Relaxed structures: Nb3Rh

The amount of W in Nb3Rh was varied, by putting it in place of one Nb atom in cells of 32, 16 and 8 atoms. In each cell the atoms and the lattice relaxed.

Nb3Rh (Pm-3n), relaxed in vdW-DF-cx (VASP):
{"group": "Pm-3n", "cell": {"a": 5.113}, "sites": [["Nb", "6c", 0, 0.5, 0.25], ["Rh", "2a", 0, 0, 0]]}

W substituting for Nb in Nb3Rh (Pm-3n), 4.17% W, relaxed in r2SCAN (our DFT code):
{"group": "I-4m2", "cell": {"a": 10.278, "c": 10.289}, "sites": [["Nb", "2a", 0, 0, 0], ["Nb", "2b", 0, 0, 0.5], ["Nb", "2c", 0, 0.5, 0.25], ["Nb", "4e", 0, 0, 0.2504], ["Nb", "4f", 0, 0.5, 0.5019], ["Nb", "16j", 0.1247, 0.252, 0.6258], ["Nb", "16j", 0.1251, 0.2499, 0.1253], ["Rh", "8i", 0, 0.2502, 0.3756], ["Rh", "8i", 0, 0.251, 0.8757], ["W", "2d", 0, 0.5, 0.75]]}

W substituting for Nb in Nb3Rh (Pm-3n), 4.17% W, relaxed in PBEsol (our DFT code):
{"group": "I-4m2", "cell": {"a": 10.2, "c": 10.213}, "sites": [["Nb", "2a", 0, 0, 0], ["Nb", "2b", 0, 0, 0.5], ["Nb", "2c", 0, 0.5, 0.25], ["Nb", "4e", 0, 0, 0.2503], ["Nb", "4f", 0, 0.5, 0.5016], ["Nb", "16j", 0.1247, 0.2519, 0.6257], ["Nb", "16j", 0.1251, 0.2499, 0.1253], ["Rh", "8i", 0, 0.2501, 0.3755], ["Rh", "8i", 0, 0.251, 0.8755], ["W", "2d", 0, 0.5, 0.75]]}

W substituting for Nb in Nb3Rh (Pm-3n), 4.17% W, relaxed in r2SCAN+SOC (our DFT code):
{"group": "I-4m2", "cell": {"a": 10.278, "c": 10.291}, "sites": [["Nb", "2a", 0, 0, 0], ["Nb", "2b", 0, 0, 0.5], ["Nb", "2c", 0, 0.5, 0.25], ["Nb", "4e", 0, 0, 0.2504], ["Nb", "4f", 0, 0.5, 0.5017], ["Nb", "16j", 0.1247, 0.2519, 0.6257], ["Nb", "16j", 0.1251, 0.2499, 0.1253], ["Rh", "8i", 0, 0.2502, 0.3756], ["Rh", "8i", 0, 0.2512, 0.8756], ["W", "2d", 0, 0.5, 0.75]]}

W substituting for Nb in Nb3Rh (Pm-3n), 4.17% W, relaxed in HSE06 (our DFT code):
{"group": "I-4m2", "cell": {"a": 10.232, "c": 10.246}, "sites": [["Nb", "2a", 0, 0, 0], ["Nb", "2b", 0, 0, 0.5], ["Nb", "2c", 0, 0.5, 0.25], ["Nb", "4e", 0, 0, 0.2504], ["Nb", "4f", 0, 0.5, 0.5017], ["Nb", "16j", 0.1247, 0.2519, 0.6257], ["Nb", "16j", 0.125, 0.2498, 0.1253], ["Rh", "8i", 0, 0.2504, 0.3755], ["Rh", "8i", 0, 0.2513, 0.8756], ["W", "2d", 0, 0.5, 0.75]]}

W substituting for Nb in Nb3Rh (Pm-3n), 8.33% W, relaxed in r2SCAN (our DFT code):
{"group": "I-42m", "cell": {"a": 7.254, "c": 10.279}, "sites": [["Nb", "2b", 0, 0, 0.5], ["Nb", "4e", 0, 0, 0.2492], ["Nb", "16j", 0.1224, 0.372, 0.8765], ["Rh", "8i", 0.2499, 0.2499, 0.6274], ["W", "2a", 0, 0, 0]]}

W substituting for Nb in Nb3Rh (Pm-3n), 8.33% W, relaxed in PBEsol (our DFT code):
{"group": "I-42m", "cell": {"a": 7.198, "c": 10.208}, "sites": [["Nb", "2b", 0, 0, 0.5], ["Nb", "4e", 0, 0, 0.2493], ["Nb", "16j", 0.1227, 0.3723, 0.8764], ["Rh", "8i", 0.2499, 0.2499, 0.1269], ["W", "2a", 0, 0, 0]]}

W substituting for Nb in Nb3Rh (Pm-3n), 8.33% W, relaxed in r2SCAN+SOC (our DFT code):
{"group": "I-42m", "cell": {"a": 7.254, "c": 10.282}, "sites": [["Nb", "2b", 0, 0, 0.5], ["Nb", "4e", 0, 0, 0.2495], ["Nb", "16j", 0.1222, 0.3719, 0.8765], ["Rh", "8i", 0.2498, 0.2498, 0.6272], ["W", "2a", 0, 0, 0]]}

W substituting for Nb in Nb3Rh (Pm-3n), 8.33% W, relaxed in HSE06 (our DFT code):
{"group": "I-42m", "cell": {"a": 7.223, "c": 10.232}, "sites": [["Nb", "2b", 0, 0, 0.5], ["Nb", "4e", 0, 0, 0.2499], ["Nb", "16j", 0.1217, 0.3713, 0.8768], ["Rh", "8i", 0.249, 0.249, 0.6285], ["W", "2a", 0, 0, 0]]}

W substituting for Nb in Nb3Rh (Pm-3n), 16.7% W, relaxed in r2SCAN (our DFT code):
{"group": "P-4m2", "cell": {"a": 5.108, "c": 5.132}, "sites": [["Nb", "1d", 0, 0, 0.5], ["Nb", "4k", 0.2494, 0.5, 0.7557], ["Rh", "2g", 0, 0.5, 0.2581], ["W", "1a", 0, 0, 0]]}

W substituting for Nb in Nb3Rh (Pm-3n), 16.7% W, relaxed in PBEsol (our DFT code):
{"group": "P-4m2", "cell": {"a": 5.07, "c": 5.099}, "sites": [["Nb", "1d", 0, 0, 0.5], ["Nb", "4k", 0.2493, 0.5, 0.7549], ["Rh", "2g", 0, 0.5, 0.2562], ["W", "1a", 0, 0, 0]]}

W substituting for Nb in Nb3Rh (Pm-3n), 16.7% W, relaxed in vdW-DF-cx (VASP):
{"group": "P-4m2", "cell": {"a": 5.076, "c": 5.105}, "sites": [["Nb", "1d", 0, 0, 0.5], ["Nb", "4k", 0.2493, 0.5, 0.755], ["Rh", "2g", 0, 0.5, 0.2567], ["W", "1a", 0, 0, 0]]}

W substituting for Nb in Nb3Rh (Pm-3n), 16.7% W, relaxed in r2SCAN+SOC (our DFT code):
{"group": "P-4m2", "cell": {"a": 5.108, "c": 5.135}, "sites": [["Nb", "1d", 0, 0, 0.5], ["Nb", "4k", 0.2494, 0.5, 0.7556], ["Rh", "2g", 0, 0.5, 0.2576], ["W", "1a", 0, 0, 0]]}

W substituting for Nb in Nb3Rh (Pm-3n), 16.7% W, relaxed in HSE06 (our DFT code):
{"group": "P-4m2", "cell": {"a": 5.087, "c": 5.11}, "sites": [["Nb", "1d", 0, 0, 0.5], ["Nb", "4k", 0.2498, 0.5, 0.7566], ["Rh", "2g", 0, 0.5, 0.2617], ["W", "1a", 0, 0, 0]]}
